Relaxed structures: Ir2ZnAl

In Ir2ZnAl, a fraction x of the Al atoms was replaced by Zr. Every composition used one cell of 12 atoms with 3 of these sites, and the atoms and the lattice relaxed.

Ir2ZnAl (I4/mmm), relaxed in r2SCAN (our DFT code):
{"group": "I4/mmm", "cell": {"a": 4.234, "c": 5.997}, "sites": [["Al", "2b", 0, 0, 0.5], ["Ir", "4d", 0, 0.5, 0.25], ["Zn", "2a", 0, 0, 0]]}

Ir2ZnAl (I4/mmm), relaxed in PBEsol (our DFT code):
{"group": "I4/mmm", "cell": {"a": 4.225, "c": 5.983}, "sites": [["Al", "2b", 0, 0, 0.5], ["Ir", "4d", 0, 0.5, 0.25], ["Zn", "2a", 0, 0, 0]]}

Ir2ZnAl (started in I4/mmm), relaxed in N12 (VASP):
{"group": "Immm", "cell": {"a": 4.23, "b": 4.231, "c": 5.991}, "sites": [["Al", "2c", 0, 0, 0.5], ["Ir", "4j", 0, 0.5, 0.2499], ["Zn", "2a", 0, 0, 0]]}

Ir2ZnAl (I4/mmm), relaxed in r2SCAN+SOC (our DFT code):
{"group": "I4/mmm", "cell": {"a": 4.235, "c": 5.996}, "sites": [["Al", "2b", 0, 0, 0.5], ["Ir", "4d", 0, 0.5, 0.25], ["Zn", "2a", 0, 0, 0]]}

Ir2ZnAl (I4/mmm), relaxed in HISS (our DFT code):
{"group": "I4/mmm", "cell": {"a": 4.214, "c": 5.966}, "sites": [["Al", "2b", 0, 0, 0.5], ["Ir", "4d", 0, 0.5, 0.25], ["Zn", "2a", 0, 0, 0]]}

Ir2ZnAl (I4/mmm), relaxed in HSE06 (our DFT code):
{"group": "I4/mmm", "cell": {"a": 4.231, "c": 5.992}, "sites": [["Al", "2b", 0, 0, 0.5], ["Ir", "4d", 0, 0.5, 0.25], ["Zn", "2a", 0, 0, 0]]}

Ir2ZnAl (started in I4/mmm), relaxed in BLYP (SIESTA):
{"group": "Immm", "cell": {"a": 4.336, "b": 4.337, "c": 6.139}, "sites": [["Al", "2c", 0, 0, 0.5], ["Ir", "4j", 0, 0.5, 0.25], ["Zn", "2a", 0, 0, 0]]}

Ir6Zn3ZrAl2 (Immm), relaxed in PBEsol (our DFT code):
{"group": "Immm", "cell": {"a": 4.302, "b": 6.093, "c": 12.838}, "sites": [["Al", "4j", 0, 0.5, 0.3304], ["Ir", "4h", 0, 0.2683, 0.5], ["Ir", "8l", 0, 0.2413, 0.1721], ["Zn", "2a", 0, 0, 0], ["Zn", "4i", 0, 0, 0.3408], ["Zr", "2d", 0, 0.5, 0]]}

Ir6Zn3ZrAl2 (Immm), relaxed in N12 (VASP):
{"group": "Immm", "cell": {"a": 4.311, "b": 6.098, "c": 12.858}, "sites": [["Al", "4j", 0, 0.5, 0.3302], ["Ir", "4h", 0, 0.2689, 0.5], ["Ir", "8l", 0, 0.2411, 0.1724], ["Zn", "2a", 0, 0, 0], ["Zn", "4i", 0, 0, 0.3412], ["Zr", "2d", 0, 0.5, 0]]}

Ir6Zn3ZrAl2 (Immm), relaxed in r2SCAN+SOC (our DFT code):
{"group": "Immm", "cell": {"a": 4.317, "b": 6.115, "c": 12.886}, "sites": [["Al", "4j", 0, 0.5, 0.3303], ["Ir", "4h", 0, 0.2684, 0.5], ["Ir", "8l", 0, 0.2413, 0.1721], ["Zn", "2a", 0, 0, 0], ["Zn", "4i", 0, 0, 0.3404], ["Zr", "2d", 0, 0.5, 0]]}

Ir6Zn3ZrAl2 (Immm), relaxed in HISS (our DFT code):
{"group": "Immm", "cell": {"a": 4.298, "b": 6.081, "c": 12.816}, "sites": [["Al", "4j", 0, 0.5, 0.3306], ["Ir", "4h", 0, 0.267, 0.5], ["Ir", "8l", 0, 0.2422, 0.1716], ["Zn", "2a", 0, 0, 0], ["Zn", "4i", 0, 0, 0.3397], ["Zr", "2d", 0, 0.5, 0]]}

Ir6Zn3ZrAl2 (Immm), relaxed in HSE06 (our DFT code):
{"group": "Immm", "cell": {"a": 4.314, "b": 6.102, "c": 12.867}, "sites": [["Al", "4j", 0, 0.5, 0.3305], ["Ir", "4h", 0, 0.2673, 0.5], ["Ir", "8l", 0, 0.2421, 0.1717], ["Zn", "2a", 0, 0, 0], ["Zn", "4i", 0, 0, 0.3399], ["Zr", "2d", 0, 0.5, 0]]}

Ir6Zn3ZrAl2 (Immm), relaxed in BLYP (SIESTA):
{"group": "Immm", "cell": {"a": 4.416, "b": 6.246, "c": 13.173}, "sites": [["Al", "4j", 0, 0.5, 0.3303], ["Ir", "4h", 0, 0.268, 0.5], ["Ir", "8l", 0, 0.2417, 0.1721], ["Zn", "2a", 0, 0, 0], ["Zn", "4i", 0, 0, 0.3414], ["Zr", "2d", 0, 0.5, 0]]}

Ir6Zn3Zr2Al (Immm), relaxed in PBEsol (our DFT code):
{"group": "Immm", "cell": {"a": 4.362, "b": 6.21, "c": 13.012}, "sites": [["Al", "2c", 0, 0, 0.5], ["Ir", "4g", 0, 0.2709, 0], ["Ir", "8l", 0, 0.2376, 0.3404], ["Zn", "2b", 0, 0.5, 0.5], ["Zn", "4j", 0, 0.5, 0.1769], ["Zr", "4i", 0, 0, 0.1624]]}

Ir2ZnZr (I4/mmm), relaxed in r2SCAN (our DFT code):
{"group": "I4/mmm", "cell": {"a": 4.459, "c": 6.296}, "sites": [["Ir", "4d", 0, 0.5, 0.25], ["Zn", "2a", 0, 0, 0], ["Zr", "2b", 0, 0, 0.5]]}

Ir2ZnZr (I4/mmm), relaxed in PBEsol (our DFT code):
{"group": "I4/mmm", "cell": {"a": 4.434, "c": 6.26}, "sites": [["Ir", "4d", 0, 0.5, 0.25], ["Zn", "2a", 0, 0, 0], ["Zr", "2b", 0, 0, 0.5]]}

Ir2ZnZr (started in I4/mmm), relaxed in N12 (VASP):
{"group": "Immm", "cell": {"a": 4.441, "b": 4.442, "c": 6.271}, "sites": [["Ir", "4j", 0, 0.5, 0.25], ["Zn", "2a", 0, 0, 0], ["Zr", "2c", 0, 0, 0.5]]}

Ir2ZnZr (I4/mmm), relaxed in r2SCAN+SOC (our DFT code):
{"group": "I4/mmm", "cell": {"a": 4.46, "c": 6.296}, "sites": [["Ir", "4d", 0, 0.5, 0.25], ["Zn", "2a", 0, 0, 0], ["Zr", "2b", 0, 0, 0.5]]}

Ir2ZnZr (started in I4/mmm), relaxed in HISS (our DFT code):
{"group": "Immm", "cell": {"a": 4.433, "b": 4.434, "c": 6.266}, "sites": [["Ir", "4j", 0, 0.5, 0.25], ["Zn", "2a", 0, 0, 0], ["Zr", "2c", 0, 0, 0.5]]}

Ir2ZnZr (I4/mmm), relaxed in BLYP (SIESTA):
{"group": "I4/mmm", "cell": {"a": 4.541, "c": 6.411}, "sites": [["Ir", "4d", 0, 0.5, 0.25], ["Zn", "2a", 0, 0, 0], ["Zr", "2b", 0, 0, 0.5]]}
